Relaxed structures: PbSnZr2O6

In PbSnZr2O6, every Pb atom was replaced by Ca, Sr or Ba. Each began in the structure of PbSnZr2O6, and the atoms and the lattice relaxed within its symmetry.

SrSnZr2O6 (P4/mmm), unstable to distortion according to a learned potential, relaxed in PBE (VASP):
{"group": "P4/mmm", "cell": {"a": 4.173, "c": 8.352}, "sites": [["O", "1a", 0, 0, 0], ["O", "1b", 0, 0, 0.5], ["O", "4i", 0, 0.5, 0.2554], ["Sn", "1c", 0.5, 0.5, 0], ["Sr", "1d", 0.5, 0.5, 0.5], ["Zr", "2g", 0, 0, 0.2503]]}

BaSnZr2O6 (P4/mmm), unstable to distortion according to a learned potential, relaxed in PBE (VASP):
{"group": "P4/mmm", "cell": {"a": 4.207, "c": 8.406}, "sites": [["Ba", "1d", 0.5, 0.5, 0.5], ["O", "1a", 0, 0, 0], ["O", "1b", 0, 0, 0.5], ["O", "4i", 0, 0.5, 0.2475], ["Sn", "1c", 0.5, 0.5, 0], ["Zr", "2g", 0, 0, 0.2464]]}

CaSnZr2O6 (P4/mmm), held on the lattice of PbSnZr2O6, relaxed in PBE (VASP):
{"group": "P4/mmm", "cell": {"a": 4.18, "c": 8.361}, "sites": [["Ca", "1d", 0.5, 0.5, 0.5], ["O", "1a", 0, 0, 0], ["O", "1b", 0, 0, 0.5], ["O", "4i", 0, 0.5, 0.26], ["Sn", "1c", 0.5, 0.5, 0], ["Zr", "2g", 0, 0, 0.2528]]}
